Relaxed structures: CaY2Te4

In CaY2Te4, a fraction x of the Te atoms was replaced by Se. Every composition used one cell of 7 atoms with 4 of these sites, and the atoms and the lattice relaxed.

CaY2Te4 (P2/m), relaxed in PBEsol (VASP):
{"group": "P2/m", "cell": {"a": 7.419, "b": 4.336, "c": 7.61, "beta": 107.97}, "sites": [["Ca", "1g", 0.5, 0, 0.5], ["Te", "2m", 0.2518, 0, 0.7586], ["Te", "2n", 0.239, 0.5, 0.2478], ["Y", "1a", 0, 0, 0], ["Y", "1e", 0.5, 0.5, 0]]}

CaY2Te4 (P2/m), relaxed in r2SCAN (VASP):
{"group": "P2/m", "cell": {"a": 7.544, "b": 4.413, "c": 7.727, "beta": 107.91}, "sites": [["Ca", "1g", 0.5, 0, 0.5], ["Te", "2m", 0.2551, 0, 0.7626], ["Te", "2n", 0.2403, 0.5, 0.2451], ["Y", "1a", 0, 0, 0], ["Y", "1e", 0.5, 0.5, 0]]}

CaY2Te4 (P2/m), relaxed in vdW-DF-cx (SIESTA):
{"group": "P2/m", "cell": {"a": 7.438, "b": 4.349, "c": 7.612, "beta": 108.04}, "sites": [["Ca", "1g", 0.5, 0, 0.5], ["Te", "2m", 0.25, 0, 0.7566], ["Te", "2n", 0.238, 0.5, 0.249], ["Y", "1a", 0, 0, 0], ["Y", "1e", 0.5, 0.5, 0]]}

CaY2Te2Se2 (P2/m), relaxed in r2SCAN (VASP):
{"group": "P2/m", "cell": {"a": 7.22, "b": 4.308, "c": 7.343, "beta": 102.49}, "sites": [["Ca", "1g", 0.5, 0, 0.5], ["Se", "2m", 0.2861, 0, 0.7929], ["Te", "2n", 0.2186, 0.5, 0.2657], ["Y", "1a", 0, 0, 0], ["Y", "1e", 0.5, 0.5, 0]]}

CaY2Te2Se2 (P2/m), relaxed in vdW-DF-cx (SIESTA):
{"group": "P2/m", "cell": {"a": 7.138, "b": 4.259, "c": 7.248, "beta": 102.73}, "sites": [["Ca", "1g", 0.5, 0, 0.5], ["Se", "2m", 0.2826, 0, 0.7883], ["Te", "2n", 0.2158, 0.5, 0.2696], ["Y", "1a", 0, 0, 0], ["Y", "1e", 0.5, 0.5, 0]]}
